Monoclinic Mn3PdPt2Ni6 from first principles

Mn3PdPt2Ni6 was derived from FePtNi2 (P4/mmm) by replacing Fe by Mn, then replacing 33.3% of the Pt by Pd in an ordered pattern.

r2SCAN: meta-GGA DFT, gave the structure
HSE03: hybrid DFT, relaxed for itself
PBEsol: plane-wave DFT, relaxed for itself

Computing times, on virtual CPUs of a shared AMD EPYC server
Method | k-points | One run
r2SCAN | 7×7×5 | 3 min on 2 CPUs
PBEsol | 7×7×5 | 96 s on 2 CPUs
r2SCAN+rVV10 | 7×7×5 | 78 s on 2 CPUs
HSE03 | 7×7×5 | 5.2 min on 16 CPUs
HSE06 | 7×7×5 | 4.7 min on 16 CPUs
PBEsol+DMFT (w2dynamics) | 8×8×6 | not given
One run is the wall time to compute the 12-atom cell from scratch, at fixed geometry with those k-points, plus any analysis of its bands, orbitals and charges, which differs between methods. DMFT's k-points and times are for primitive cells, which can have fewer atoms, and one run covers its bands and all the iterations of its loop.

r2SCAN tends to overstate a metal's moments. The formation energy's elemental references include antiferromagnetic fcc Mn. HSE03 tends to make a metal's bands too wide and its moments too large, so a GGA is often nearer to measurement. HSE03 is the screened hybrid HSE with about the range that was first printed for it, which is shorter than HSE06's. Bulk Mn3PdPt2Ni6 was computed with parallel spins. At its relaxed geometry under PBEsol, the lower of two antiparallel starts ends about 30 meV per magnetic atom higher, and no other order was tried.

{"space_group": "C2/m (No. 12)", "abc_angstrom": [9.006, 5.228, 6.389], "angles": [90, 90.38, 90], "sites": [["Mn", "4i", 0.1667, 0, 0.1664], ["Mn", "2d", 0, 0.5, 0.5], ["Ni", "8j", 0.4165, 0.2498, 0.1663], ["Ni", "4f", 0.25, 0.25, 0.5], ["Pd", "2c", 0, 0, 0.5], ["Pt", "4i", 0.6668, 0, 0.1687]]}

At 0 K, r2SCAN finds no imaginary vibration at the zone centre.

Formation energy (eV/atom): r2SCAN gives −0.319, PBEsol gives −0.163
Spin moment per atom (μB): r2SCAN gives 1.37, HSE03 gives 1.59, PBEsol gives 1.16
Volume per atom (Å³): r2SCAN gives 12.53, HSE03 gives 13.51, PBEsol gives 12.06
Bulk modulus (GPa): PBEsol gives 209

It has no band gap in r2SCAN. It has none in HSE03 either. The machine-learned potential SevenNet-0 disagrees on the bulk modulus, giving 132 GPa. Dynamical mean-field theory (PBEsol+DMFT in w2dynamics; U = 6 eV and J = 0.76 eV on Mn d; U = 8.5 eV and J = 0.93 eV on Ni d; U = 5.1 eV and J = 0.7 eV on Pd d) describes the paramagnet at 600 K. Such results depend on U and J. The paramagnet is a metal whose carriers scatter off the localised d electrons of Mn, so no mass enhancement is given. It has unscreened d moments of up to 3.7 μB.